Relaxed structures: In3GaAs4

One point defect at a time was put into In3GaAs4: In vacancy (site 1 of 3); As interstitial. The perfect cell has 32 atoms. Its lattice was held, and the atoms relaxed.

A neutral In vacancy (site 1 of 3) in In3GaAs4 (Pm), 32-atom cell, relaxed in r2SCAN:
31
Lattice="-6.9632 0 -7.3392 6.9629 0 -7.3389 -6.963 -8.4511 -0.0002" pbc="T T T"
As -5.673 -6.338 -13.455
In -6.911 -8.336 -12.251
As -2.763 -4.455 -12.179
Ga -10.426 -8.397 -9.79
As -5.962 -8.433 -9.775
Ga -3.465 -8.432 -9.813
As -5.962 -4.244 -9.775
Ga -3.465 -4.245 -9.813
As 0.999 -4.246 -9.79
As -2.684 -2.098 -8.68
As -9.729 -6.338 -8.552
In -7.08 -6.338 -8.613
As -2.634 -6.338 -8.635
In -6.973 -2.106 -8.613
In -0.01 -2.119 -8.613
In 0.057 -6.338 -8.452
As -6.144 -6.338 -6.139
In -3.512 -6.338 -6.119
In 3.475 -2.21 -6.095
As -6.145 -2.119 -6.107
As 0.818 -2.106 -6.107
In -3.488 -2.015 -6.095
In 0.052 -4.341 -4.912
In -7.092 -8.429 -4.841
As -9.726 -8.221 -4.84
In -7.092 -4.247 -4.841
As -2.615 -4.208 -4.795
As 4.348 -0.018 -4.795
As -5.964 -8.431 -2.451
Ga -3.463 -4.28 -2.451
As -2.684 -2.128 -1.341

A neutral In vacancy (site 1 of 3) in In3GaAs4 (Pm), 32-atom cell, relaxed in PBEsol:
31
Lattice="-6.9387 0 -7.3172 6.941 0 -7.3194 -6.9398 -8.4243 0.0011" pbc="T T T"
As -5.549 -6.318 -13.409
In -6.868 -8.294 -12.222
As -2.802 -4.51 -12.189
Ga -10.379 -8.358 -9.756
Ga -3.441 -8.402 -9.8
Ga -3.441 -4.235 -9.8
As 0.995 -4.236 -9.77
As -5.942 -8.399 -9.741
As -5.942 -4.237 -9.741
As -2.678 -2.093 -8.658
In -7.082 -6.318 -8.583
As -2.61 -6.318 -8.609
In -6.95 -2.095 -8.585
In -0.011 -2.118 -8.586
As -9.732 -6.318 -8.452
In 0.076 -6.318 -8.406
As -6.126 -6.318 -6.121
In -3.498 -6.318 -6.102
In 3.477 -2.206 -6.071
As -6.122 -2.12 -6.082
As 0.818 -2.092 -6.083
In -3.462 -2.007 -6.07
As -9.743 -8.127 -4.869
In 0.071 -4.342 -4.905
In -7.107 -8.395 -4.827
In -7.107 -4.241 -4.827
As -2.591 -4.199 -4.783
As 4.349 -0.013 -4.785
As -5.946 -8.401 -2.451
Ga -3.44 -4.279 -2.439
As -2.679 -2.119 -1.34

A neutral As interstitial in In3GaAs4 (Pm), 32-atom cell, spin-polarized, relaxed in r2SCAN:
33
Lattice="-6.9632 0 -7.3392 6.9629 0 -7.3389 -6.963 -8.4511 -0.0002" pbc="T T T"
As -6.175 -6.416 -13.456
As -2.729 -4.45 -12.277
In -0.068 -0.05 -12.142
Ga -3.55 -4.528 -9.922
As -2.192 -2.556 -9.892
As -5.916 -8.397 -9.776
Ga -10.504 -8.175 -9.793
As -5.981 -4.262 -9.758
As 1.014 -4.23 -9.764
Ga -3.458 -8.424 -9.706
As -9.655 -6.143 -8.722
In -7.021 -6.353 -8.569
As -2.675 -6.392 -8.594
In -0.031 -6.334 -8.583
In -6.947 -2.117 -8.588
In 0.187 -2.049 -8.532
As -2.42 -1.089 -8.012
In -10.518 -6.513 -6.246
As -6.164 -6.37 -6.107
In -3.542 -6.361 -6.084
As -6.228 -2.174 -6.077
In 3.501 -2.189 -6.075
As 0.872 -2.158 -6.039
In -3.623 -2.115 -5.925
In -7.068 -4.293 -4.808
In -0.015 -4.288 -4.838
As -2.655 -4.247 -4.78
In -0.055 -0.031 -4.845
As 4.268 -0.019 -4.754
As -2.681 -0.001 -4.668
Ga -3.478 -4.102 -2.462
As -5.981 -8.438 -2.431
As -2.658 -2.068 -1.296

A neutral As interstitial in In3GaAs4 (Pm), 32-atom cell, spin-polarized, relaxed in PBEsol:
33
Lattice="-6.9387 0 -7.3172 6.941 0 -7.3194 -6.9398 -8.4243 0.0011" pbc="T T T"
As -6.144 -6.402 -13.411
As -2.727 -4.431 -12.227
In -0.055 -0.061 -12.107
Ga -3.532 -4.448 -9.872
As -2.185 -2.444 -9.917
Ga -10.469 -8.197 -9.773
As -5.894 -8.373 -9.744
Ga -3.441 -8.369 -9.675
As -5.969 -4.259 -9.717
As 0.996 -4.23 -9.74
As -9.635 -6.142 -8.703
As -2.66 -6.335 -8.566
In -0.026 -6.329 -8.551
In -6.942 -2.124 -8.565
In -7.01 -6.349 -8.536
In 0.19 -2.057 -8.515
As -2.342 -1.019 -7.928
In -10.471 -6.506 -6.226
As -6.147 -6.347 -6.084
In -3.531 -6.35 -6.069
As -6.2 -2.174 -6.068
In 3.489 -2.194 -6.074
As 0.865 -2.159 -6.021
In -3.6 -2.136 -5.925
In -7.055 -4.273 -4.795
As -2.643 -4.251 -4.76
In -0.011 -4.283 -4.817
In -0.056 -0.033 -4.837
As 4.261 -0.038 -4.756
As -2.673 -0.017 -4.659
Ga -3.476 -4.084 -2.454
As 0.971 -0.006 -2.424
As -2.66 -2.05 -1.298
